NbWS3Se (P21/m)

The starting structure is that of WS2 (P6_3/mmc), with 1/2 of the W replaced by Nb and 1/4 of the S replaced by Se in one ordered arrangement.

How was it computed?
We optimised the atoms and lattice with plane-wave r2SCAN+D3(BJ) in our DFT code, keeping the symmetry. We then ran the hybrid HSE06+D3(BJ) (our DFT code) on the result. For comparison we relaxed it with rVV10 (our DFT code).

Computing times, on virtual CPUs of a shared AMD EPYC server
Method | k-points | One run
r2SCAN+D3(BJ) (our DFT code) | 6×10×3 | 1.9 min on 1 CPU
r2SCAN+D3(BJ) (GPAW) | 6×10×3 | not given
rVV10 (our DFT code) | 6×10×3 | 86 s on 1 CPU
r2SCAN+rVV10+SOC (our DFT code) | 6×10×3 | 2.6 min on 4 CPUs
MS1 (VASP) | 6×10×3 | not given
HSE06+D3(BJ) (our DFT code) | 6×10×3 | 2 min on 8 CPUs
PBEsol+DMFT (w2dynamics) | 10×6×4 | not given
One run is the wall time to compute the 12-atom cell from scratch, at fixed geometry with those k-points, plus any analysis of its bands, orbitals and charges, which differs between methods. DMFT's k-points and times are for primitive cells, which can have fewer atoms, and one run covers its bands and all the iterations of its loop.

The formation energy's elemental references include the S8 molecule. HSE06+D3(BJ) tends to make a metal's bands too wide and its moments too large, so a GGA is often nearer to measurement. The density of states is a broadened average over interpolated bands, and can be 20% or more from the value at the Fermi level itself. The k-mesh alone can make changes of about 3% in the density of states, so its trend here is hardly resolved.

Where are the atoms?
data_NbWS3Se
_symmetry_space_group_name_H-M 'P21/m'
_symmetry_Int_Tables_number 11
_cell_length_a 5.702
_cell_length_b 3.29
_cell_length_c 12.414
_cell_angle_alpha 90
_cell_angle_beta 90.44
_cell_angle_gamma 90
loop_
_atom_site_label
_atom_site_fract_x
_atom_site_fract_y
_atom_site_fract_z
S1 0.0819 0.25 0.6245
S2 0.4041 0.25 0.1305
S3 0.4071 0.25 0.3822
Se1 0.0879 0.25 0.8789
Nb1 0.4329 0.25 0.7434
W1 0.0859 0.25 0.2557

What does the calculation predict?
Method | Formation energy (eV/atom) | Volume per atom (Å³) | Bulk modulus (GPa) | Density of states within 0.4 eV of E_F (states/eV per atom)
r2SCAN+D3(BJ) | −1.051 | 19.41 | n/a | 0.41
HSE06+D3(BJ) | n/a | n/a | n/a | 0.30
rVV10 | −0.929 | 20.11 | 53 | 0.49

It has no band gap in r2SCAN+D3(BJ), and the states at the Fermi level are mainly Nb d and W d. It has none in HSE06+D3(BJ) either. Dynamical mean-field theory (PBEsol+DMFT in w2dynamics; U = 3 eV and J = 0.48 eV on Nb d; a static U of 3 eV on S p and 3 eV on Se p) describes the paramagnet at 600 K. Such results depend on U and J, and some true Mott insulators stay metals. The paramagnet is a Fermi liquid. It has a mass enhancement of 1.1 and no large unscreened d moment.

What is known of its stability?
At 0 K, rVV10 finds no imaginary vibration at the zone centre.